Relaxed structures: GeSn6C

Hydrostatic pressure was applied to GeSn6C. The atoms and the lattice relaxed at each pressure.

GeSn6C (R3m), at 2 GPa, relaxed in r2SCAN (VASP):
{"group": "R3m", "cell": {"a": 4.292, "c": 42.873}, "sites": [["C", "3a", 0, 0, 0.1268], ["Ge", "3a", 0, 0, 0.8028], ["Sn", "3a", 0, 0, 0.0764], ["Sn", "3a", 0, 0, 0.3169], ["Sn", "3a", 0, 0, 0.3814], ["Sn", "3a", 0, 0, 0.5583], ["Sn", "3a", 0, 0, 0.623], ["Sn", "3a", 0, 0, 0.8643]]}

GeSn6C (R3m), at 2 GPa, relaxed in PBEsol (VASP):
{"group": "R3m", "cell": {"a": 4.232, "c": 43.066}, "sites": [["C", "3a", 0, 0, 0.8725], ["Ge", "3a", 0, 0, 0.198], ["Sn", "3a", 0, 0, 0.1367], ["Sn", "3a", 0, 0, 0.3774], ["Sn", "3a", 0, 0, 0.4415], ["Sn", "3a", 0, 0, 0.6187], ["Sn", "3a", 0, 0, 0.6826], ["Sn", "3a", 0, 0, 0.9225]]}

GeSn6C (R3m), at 4 GPa, relaxed in r2SCAN (VASP):
{"group": "R3m", "cell": {"a": 4.23, "c": 42.63}, "sites": [["C", "3a", 0, 0, 0.1273], ["Ge", "3a", 0, 0, 0.8026], ["Sn", "3a", 0, 0, 0.0768], ["Sn", "3a", 0, 0, 0.3171], ["Sn", "3a", 0, 0, 0.3813], ["Sn", "3a", 0, 0, 0.5584], ["Sn", "3a", 0, 0, 0.6228], ["Sn", "3a", 0, 0, 0.8638]]}

GeSn6C (R3m), at 4 GPa, relaxed in PBEsol (VASP):
{"group": "R3m", "cell": {"a": 4.165, "c": 42.864}, "sites": [["C", "3a", 0, 0, 0.872], ["Ge", "3a", 0, 0, 0.1983], ["Sn", "3a", 0, 0, 0.1374], ["Sn", "3a", 0, 0, 0.3778], ["Sn", "3a", 0, 0, 0.4415], ["Sn", "3a", 0, 0, 0.6188], ["Sn", "3a", 0, 0, 0.6822], ["Sn", "3a", 0, 0, 0.9221]]}

GeSn6C (R3m), at 8 GPa, relaxed in r2SCAN (VASP):
{"group": "R3m", "cell": {"a": 4.121, "c": 42.323}, "sites": [["C", "3a", 0, 0, 0.8719], ["Ge", "3a", 0, 0, 0.198], ["Sn", "3a", 0, 0, 0.1373], ["Sn", "3a", 0, 0, 0.3778], ["Sn", "3a", 0, 0, 0.4415], ["Sn", "3a", 0, 0, 0.6189], ["Sn", "3a", 0, 0, 0.6823], ["Sn", "3a", 0, 0, 0.9223]]}

GeSn6C (R3m), at 8 GPa, relaxed in PBEsol (VASP):
{"group": "R3m", "cell": {"a": 4.048, "c": 42.672}, "sites": [["C", "3a", 0, 0, 0.8713], ["Ge", "3a", 0, 0, 0.1988], ["Sn", "3a", 0, 0, 0.1386], ["Sn", "3a", 0, 0, 0.3784], ["Sn", "3a", 0, 0, 0.4412], ["Sn", "3a", 0, 0, 0.619], ["Sn", "3a", 0, 0, 0.6815], ["Sn", "3a", 0, 0, 0.9212]]}
